Relaxed structures: Ru2Co2PtAl5

One point defect at a time was put into Ru2Co2PtAl5: Al vacancy (site 1 of 5); Al vacancy (site 2 of 5); Co vacancy (14-fold site). The perfect cell has 40 atoms. Its lattice was held, and the atoms relaxed.

Ru2Co2PtAl5 (P4mm), spin-polarized, relaxed in r2SCAN:
{"group": "P4mm", "cell": {"a": 2.964, "c": 14.511}, "sites": [["Al", "1a", 0, 0, 0.2096], ["Al", "1a", 0, 0, 0.4065], ["Al", "1a", 0, 0, 0.5979], ["Al", "1a", 0, 0, 0.7994], ["Al", "1a", 0, 0, 0.9864], ["Co", "1b", 0.5, 0.5, 0.5015], ["Co", "1b", 0.5, 0.5, 0.8989], ["Pt", "1b", 0.5, 0.5, 0.0959], ["Ru", "1b", 0.5, 0.5, 0.3045], ["Ru", "1b", 0.5, 0.5, 0.6995]]}

Ru2Co2PtAl5 (P4mm), spin-polarized, relaxed in PBEsol:
{"group": "P4mm", "cell": {"a": 2.954, "c": 14.515}, "sites": [["Al", "1a", 0, 0, 0.2092], ["Al", "1a", 0, 0, 0.4066], ["Al", "1a", 0, 0, 0.5981], ["Al", "1a", 0, 0, 0.799], ["Al", "1a", 0, 0, 0.9867], ["Co", "1b", 0.5, 0.5, 0.5016], ["Co", "1b", 0.5, 0.5, 0.8988], ["Pt", "1b", 0.5, 0.5, 0.0959], ["Ru", "1b", 0.5, 0.5, 0.3045], ["Ru", "1b", 0.5, 0.5, 0.6996]]}

Ru2Co2PtAl5 (P4mm), spin-polarized, relaxed in r2SCAN+rVV10:
{"group": "P4mm", "cell": {"a": 2.956, "c": 14.485}, "sites": [["Al", "1a", 0, 0, 0.2095], ["Al", "1a", 0, 0, 0.4065], ["Al", "1a", 0, 0, 0.5978], ["Al", "1a", 0, 0, 0.7996], ["Al", "1a", 0, 0, 0.9864], ["Co", "1b", 0.5, 0.5, 0.5015], ["Co", "1b", 0.5, 0.5, 0.8989], ["Pt", "1b", 0.5, 0.5, 0.0959], ["Ru", "1b", 0.5, 0.5, 0.3044], ["Ru", "1b", 0.5, 0.5, 0.6995]]}

A neutral Al vacancy (site 1 of 5) in Ru2Co2PtAl5 (P4mm), 40-atom cell, spin-polarized, relaxed in r2SCAN:
{"group": "I4mm", "cell": {"a": 5.927, "c": 29.021}, "sites": [["Al", "2a", 0, 0, 0.0976], ["Al", "2a", 0, 0, 0.2006], ["Al", "2a", 0, 0, 0.2969], ["Al", "2a", 0, 0, 0.3981], ["Al", "2a", 0, 0, 0.5061], ["Al", "2a", 0, 0, 0.599], ["Al", "2a", 0, 0, 0.7006], ["Al", "2a", 0, 0, 0.7971], ["Al", "2a", 0, 0, 0.8964], ["Al", "4b", 0, 0.5, 0.0064], ["Al", "4b", 0, 0.5, 0.0996], ["Al", "4b", 0, 0.5, 0.2007], ["Al", "4b", 0, 0.5, 0.2969], ["Al", "4b", 0, 0.5, 0.3963], ["Co", "8c", 0.2499, 0.2499, 0.0502], ["Co", "8c", 0.25, 0.25, 0.2492], ["Pt", "8c", 0.247, 0.247, 0.953], ["Ru", "8c", 0.2495, 0.2495, 0.348], ["Ru", "8c", 0.2499, 0.2499, 0.1498]]}

A neutral Al vacancy (site 1 of 5) in Ru2Co2PtAl5 (P4mm), 40-atom cell, spin-polarized, relaxed in PBEsol:
{"group": "I4mm", "cell": {"a": 5.907, "c": 29.03}, "sites": [["Al", "2a", 0, 0, 0.0974], ["Al", "2a", 0, 0, 0.2006], ["Al", "2a", 0, 0, 0.297], ["Al", "2a", 0, 0, 0.3984], ["Al", "2a", 0, 0, 0.5062], ["Al", "2a", 0, 0, 0.5987], ["Al", "2a", 0, 0, 0.7006], ["Al", "2a", 0, 0, 0.7971], ["Al", "2a", 0, 0, 0.8967], ["Al", "4b", 0, 0.5, 0.0063], ["Al", "4b", 0, 0.5, 0.0993], ["Al", "4b", 0, 0.5, 0.2007], ["Al", "4b", 0, 0.5, 0.297], ["Al", "4b", 0, 0.5, 0.3965], ["Co", "8c", 0.249, 0.249, 0.0502], ["Co", "8c", 0.25, 0.25, 0.7491], ["Pt", "8c", 0.2466, 0.2466, 0.9531], ["Ru", "8c", 0.2495, 0.2495, 0.3481], ["Ru", "8c", 0.2499, 0.2499, 0.1497]]}

A neutral Al vacancy (site 1 of 5) in Ru2Co2PtAl5 (P4mm), 40-atom cell, spin-polarized, relaxed in r2SCAN+rVV10:
{"group": "I4mm", "cell": {"a": 5.913, "c": 28.969}, "sites": [["Al", "2a", 0, 0, 0.0975], ["Al", "2a", 0, 0, 0.2006], ["Al", "2a", 0, 0, 0.2969], ["Al", "2a", 0, 0, 0.3982], ["Al", "2a", 0, 0, 0.5061], ["Al", "2a", 0, 0, 0.5989], ["Al", "2a", 0, 0, 0.7007], ["Al", "2a", 0, 0, 0.797], ["Al", "2a", 0, 0, 0.8965], ["Al", "4b", 0, 0.5, 0.0064], ["Al", "4b", 0, 0.5, 0.0995], ["Al", "4b", 0, 0.5, 0.2008], ["Al", "4b", 0, 0.5, 0.2969], ["Al", "4b", 0, 0.5, 0.3964], ["Co", "8c", 0.2495, 0.2495, 0.0502], ["Co", "8c", 0.25, 0.25, 0.2492], ["Pt", "8c", 0.2468, 0.2468, 0.953], ["Ru", "8c", 0.2495, 0.2495, 0.3481], ["Ru", "8c", 0.2499, 0.2499, 0.1498]]}

A neutral Al vacancy (site 2 of 5) in Ru2Co2PtAl5 (P4mm), 40-atom cell, spin-polarized, relaxed in r2SCAN:
{"group": "I4mm", "cell": {"a": 5.927, "c": 29.021}, "sites": [["Al", "2a", 0, 0, 0.0113], ["Al", "2a", 0, 0, 0.2017], ["Al", "2a", 0, 0, 0.2964], ["Al", "2a", 0, 0, 0.3957], ["Al", "2a", 0, 0, 0.5077], ["Al", "2a", 0, 0, 0.6016], ["Al", "2a", 0, 0, 0.6979], ["Al", "2a", 0, 0, 0.7963], ["Al", "2a", 0, 0, 0.8955], ["Al", "4b", 0, 0.5, 0.0075], ["Al", "4b", 0, 0.5, 0.0995], ["Al", "4b", 0, 0.5, 0.2005], ["Al", "4b", 0, 0.5, 0.2964], ["Al", "4b", 0, 0.5, 0.3954], ["Co", "8c", 0.2471, 0.2471, 0.5514], ["Co", "8c", 0.2483, 0.2483, 0.7488], ["Pt", "8c", 0.2492, 0.2492, 0.9524], ["Ru", "8c", 0.242, 0.242, 0.1491], ["Ru", "8c", 0.2499, 0.2499, 0.3475]]}

A neutral Al vacancy (site 2 of 5) in Ru2Co2PtAl5 (P4mm), 40-atom cell, spin-polarized, relaxed in PBEsol:
{"group": "I4mm", "cell": {"a": 5.907, "c": 29.03}, "sites": [["Al", "2a", 0, 0, 0.011], ["Al", "2a", 0, 0, 0.2016], ["Al", "2a", 0, 0, 0.2964], ["Al", "2a", 0, 0, 0.3959], ["Al", "2a", 0, 0, 0.5077], ["Al", "2a", 0, 0, 0.6019], ["Al", "2a", 0, 0, 0.6979], ["Al", "2a", 0, 0, 0.7962], ["Al", "2a", 0, 0, 0.8956], ["Al", "4b", 0, 0.5, 0.0073], ["Al", "4b", 0, 0.5, 0.0997], ["Al", "4b", 0, 0.5, 0.2004], ["Al", "4b", 0, 0.5, 0.2964], ["Al", "4b", 0, 0.5, 0.3956], ["Co", "8c", 0.2478, 0.2478, 0.5515], ["Co", "8c", 0.2485, 0.2485, 0.7486], ["Pt", "8c", 0.2492, 0.2492, 0.9523], ["Ru", "8c", 0.242, 0.242, 0.1491], ["Ru", "8c", 0.2499, 0.2499, 0.3475]]}

A neutral Al vacancy (site 2 of 5) in Ru2Co2PtAl5 (P4mm), 40-atom cell, spin-polarized, relaxed in r2SCAN+rVV10:
{"group": "I4mm", "cell": {"a": 5.913, "c": 28.969}, "sites": [["Al", "2a", 0, 0, 0.0113], ["Al", "2a", 0, 0, 0.2018], ["Al", "2a", 0, 0, 0.2964], ["Al", "2a", 0, 0, 0.3958], ["Al", "2a", 0, 0, 0.5078], ["Al", "2a", 0, 0, 0.6015], ["Al", "2a", 0, 0, 0.6979], ["Al", "2a", 0, 0, 0.7963], ["Al", "2a", 0, 0, 0.8956], ["Al", "4b", 0, 0.5, 0.0075], ["Al", "4b", 0, 0.5, 0.0994], ["Al", "4b", 0, 0.5, 0.2005], ["Al", "4b", 0, 0.5, 0.2964], ["Al", "4b", 0, 0.5, 0.3955], ["Co", "8c", 0.2474, 0.2474, 0.5514], ["Co", "8c", 0.2483, 0.2483, 0.7488], ["Pt", "8c", 0.2492, 0.2492, 0.9524], ["Ru", "8c", 0.2418, 0.2418, 0.149], ["Ru", "8c", 0.2499, 0.2499, 0.3476]]}

A neutral Co vacancy (14-fold site) in Ru2Co2PtAl5 (P4mm), 40-atom cell, spin-polarized, relaxed in r2SCAN:
{"group": "I4mm", "cell": {"a": 5.927, "c": 29.021}, "sites": [["Al", "8c", 0.2457, 0.2457, 0.2573], ["Al", "8c", 0.248, 0.248, 0.9508], ["Al", "8c", 0.2494, 0.2494, 0.8504], ["Al", "8c", 0.2494, 0.2494, 0.6453], ["Al", "8c", 0.2498, 0.2498, 0.5466], ["Co", "2a", 0, 0, 0.4989], ["Co", "2a", 0, 0, 0.8002], ["Co", "2a", 0, 0, 0.9992], ["Co", "4b", 0, 0.5, 0.3005], ["Co", "4b", 0, 0.5, 0.4991], ["Pt", "2a", 0, 0, 0.2015], ["Pt", "2a", 0, 0, 0.7026], ["Pt", "4b", 0, 0.5, 0.2026], ["Ru", "2a", 0, 0, 0.0973], ["Ru", "2a", 0, 0, 0.4014], ["Ru", "2a", 0, 0, 0.5976], ["Ru", "2a", 0, 0, 0.9001], ["Ru", "4b", 0, 0.5, 0.0978], ["Ru", "4b", 0, 0.5, 0.3994]]}

A neutral Co vacancy (14-fold site) in Ru2Co2PtAl5 (P4mm), 40-atom cell, spin-polarized, relaxed in PBEsol:
{"group": "I4mm", "cell": {"a": 5.907, "c": 29.03}, "sites": [["Al", "8c", 0.2449, 0.2449, 0.2573], ["Al", "8c", 0.2476, 0.2476, 0.9508], ["Al", "8c", 0.2481, 0.2481, 0.3501], ["Al", "8c", 0.2495, 0.2495, 0.6456], ["Al", "8c", 0.2496, 0.2496, 0.5466], ["Co", "2a", 0, 0, 0.4992], ["Co", "2a", 0, 0, 0.8003], ["Co", "2a", 0, 0, 0.9991], ["Co", "4b", 0, 0.5, 0.3006], ["Co", "4b", 0, 0.5, 0.499], ["Pt", "2a", 0, 0, 0.2011], ["Pt", "2a", 0, 0, 0.7027], ["Pt", "4b", 0, 0.5, 0.2027], ["Ru", "2a", 0, 0, 0.0972], ["Ru", "2a", 0, 0, 0.402], ["Ru", "2a", 0, 0, 0.5978], ["Ru", "2a", 0, 0, 0.8995], ["Ru", "4b", 0, 0.5, 0.0979], ["Ru", "4b", 0, 0.5, 0.3992]]}

A neutral Co vacancy (14-fold site) in Ru2Co2PtAl5 (P4mm), 40-atom cell, spin-polarized, relaxed in r2SCAN+rVV10:
{"group": "I4mm", "cell": {"a": 5.913, "c": 28.969}, "sites": [["Al", "8c", 0.2454, 0.2454, 0.2573], ["Al", "8c", 0.2479, 0.2479, 0.9508], ["Al", "8c", 0.2494, 0.2494, 0.6454], ["Al", "8c", 0.2497, 0.2497, 0.8503], ["Al", "8c", 0.2497, 0.2497, 0.5466], ["Co", "2a", 0, 0, 0.499], ["Co", "2a", 0, 0, 0.8002], ["Co", "2a", 0, 0, 0.9992], ["Co", "4b", 0, 0.5, 0.3005], ["Co", "4b", 0, 0.5, 0.4991], ["Pt", "2a", 0, 0, 0.2014], ["Pt", "2a", 0, 0, 0.7026], ["Pt", "4b", 0, 0.5, 0.2026], ["Ru", "2a", 0, 0, 0.0973], ["Ru", "2a", 0, 0, 0.4015], ["Ru", "2a", 0, 0, 0.5976], ["Ru", "2a", 0, 0, 0.9], ["Ru", "4b", 0, 0.5, 0.0978], ["Ru", "4b", 0, 0.5, 0.3994]]}
